Relaxed structures: Ni2AuAlSb2

Films of Ni2AuAlSb2 with (11-20) faces were cut to different thicknesses. Each has the bulk's composition, and bare surfaces. Indices refer to the conventional cell of the ordered crystal (R3m). On the cubic axes of the simpler crystal in which Al and Au aren't told apart, (11-20) is of the type {110}. The in-plane lattice was held at the bulk's, and all atoms relaxed.

The (11-20) surface of Ni2AuAlSb2 (R3m), 4.2 Å film, relaxed in PBEsol (VASP):
12
Lattice="7.4129 -0.0001 0 -2.335 6.8174 0 0 0 15.0801" pbc="T T F"
Sb 3.788 2.578 6.352
Sb -1.063 5.888 6.379
Ni 3.903 0.043 6.606
Al 6.116 0.884 6.696
Ni 6.208 3.307 6.677
Au 1.154 4.343 6.759
Au 2.322 0.934 8.321
Al 4.949 4.292 8.384
Ni 5.041 6.716 8.403
Ni 2.736 3.452 8.474
Sb 0.104 2.479 8.701
Sb 2.621 5.987 8.729

The (11-20) surface of Ni2AuAlSb2 (R3m), 6.2 Å film, relaxed in PBEsol (VASP):
18
Lattice="7.4129 -0.0001 0 -2.335 6.8174 0 0 0 17.1602" pbc="T T F"
Sb 3.749 2.598 6.377
Sb -1.067 5.963 6.396
Ni 3.825 0.09 6.551
Al 6.139 0.879 6.614
Au 1.229 4.297 6.627
Ni 6.155 3.392 6.664
Au 2.374 0.781 8.58
Sb 0.146 2.493 8.58
Ni 2.745 3.384 8.58
Al 5.03 4.237 8.58
Sb 2.617 5.93 8.58
Ni 5.017 6.685 8.58
Al 6.139 0.879 10.546
Ni 6.155 3.392 10.496
Au 1.229 4.297 10.534
Ni 3.825 0.09 10.609
Sb 3.749 2.598 10.783
Sb -1.067 5.963 10.764

The (11-20) surface of Ni2AuAlSb2 (R3m), 8.3 Å film, relaxed in PBEsol (VASP):
24
Lattice="7.4129 -0.0001 0 -2.335 6.8174 0 0 0 19.2403" pbc="T T F"
Sb 3.766 2.601 6.361
Sb -1.108 5.999 6.445
Ni 3.851 0.083 6.585
Al 6.147 0.874 6.632
Ni 6.174 3.393 6.646
Au 1.203 4.32 6.609
Ni 2.708 3.433 8.523
Al 5.028 4.241 8.536
Au 2.401 0.794 8.579
Sb 0.129 2.504 8.575
Sb 2.594 5.947 8.625
Ni 4.989 6.713 8.664
Sb 3.761 2.539 10.616
Ni 6.156 3.304 10.577
Ni 3.875 0.024 10.717
Al 6.195 0.832 10.705
Au 1.234 4.203 10.661
Sb -1.039 5.913 10.666
Au 2.37 0.912 12.631
Al 4.979 4.283 12.608
Ni 5.006 6.802 12.595
Ni 2.684 3.492 12.655
Sb 0.059 2.591 12.795
Sb 2.598 6.01 12.879
